Computed properties of LiTiRuSb (F-43m)

The starting structure is a calculated one from the Open Quantum Materials Database.

How was it computed?
We optimised the atoms and lattice with plane-wave r2SCAN in VASP, keeping the symmetry. We then ran the hybrid HSE06 (VASP) on the result.

Computing times, on virtual CPUs of a shared Intel Xeon server
Method | k-points | One run
r2SCAN (VASP) | 8×8×8 | not given
SCAN (GPAW) | 8×8×8 | 1.9 min on 4 CPUs
M08-SO (VASP) | 5×5×5 | not given
HSE06 (VASP) | 5×5×5 | not given
RPA@r2SCAN (VASP) | n/a | not given
One run is the wall time to compute the 4-atom cell from scratch, at fixed geometry with those k-points, plus any analysis of its bands, orbitals and charges, which differs between methods. The RPA's time for a cell covers about twenty starts of its program, on the primitive cell and several k-meshes, which count as one run.

Spin-orbit coupling is left out of the gap, though the crystal holds Sb. A mobility here is the drift mobility that phonons alone allow, with no impurities, defects or alloy disorder; a Hall mobility can be 0.6 to 2 times that. It is from the Boltzmann equation at the r2SCAN geometry, with bands fitted to a separate HSE06 run and spin–orbit coupling added. The phonons and couplings are PBEsol's, as the program for them takes no meta-GGA. The phonons are adjusted to match the speeds of sound and zone-centre vibrations of r2SCAN (VASP), and PBEsol's permittivity is lowered by a rule tuned to measured ones. In tests with r2SCAN the mobility was 0.7 to 1.2 times the highest measured one for the purest crystals (Si, Ge, GaAs and InP). Across 33 crystals this ratio was typically 1.3, as it was with PBEsol, and between 0.8 and 5 in four cases out of five. A change of under about 10% can be numerical. For holes, two kinds of valley lie so close in energy that HSE06's usual error could change the mobility greatly.

Where are the atoms?
data_LiTiRuSb
_symmetry_space_group_name_H-M 'F-43m'
_symmetry_Int_Tables_number 216
_cell_length_a 6.242
_cell_length_b 6.242
_cell_length_c 6.242
_cell_angle_alpha 90
_cell_angle_beta 90
_cell_angle_gamma 90
loop_
_atom_site_label
_atom_site_fract_x
_atom_site_fract_y
_atom_site_fract_z
Li1 0 0 0
Ti1 0.25 0.25 0.25
Ru1 0 0 0.5
Sb1 0.25 0.25 0.75

What does the calculation predict?
Property | Method and value
Band gap (eV) | r2SCAN gives 1.15, HSE06 gives 1.66
Formation energy (eV/atom) | r2SCAN gives −0.643
Volume per atom (Å³) | r2SCAN gives 15.20
Electron mobility at 300 K (mean over directions), in cm²/(V s) | r2SCAN gives 31.1

In r2SCAN the gap is indirect; the valence edge is mainly Ru d and Ti d; the conduction edge is mainly Ti d. M08-SO typically makes a semiconductor's gap 1.7 eV too wide. The hybrid M08-SO in the program VASP disagrees on the band gap, giving 3.94 eV.

What is known of its stability?
At 0 K, r2SCAN finds no imaginary vibration at the zone centre. The RPA's numerical error is about 5 meV per atom in a crystal with a clear gap and 15 in one without, or at times three times that, so it doesn't resolve smaller differences. In RPA@r2SCAN (VASP), at the r2SCAN geometry, this crystal's formation energy from the elements is −0.606 eV/atom.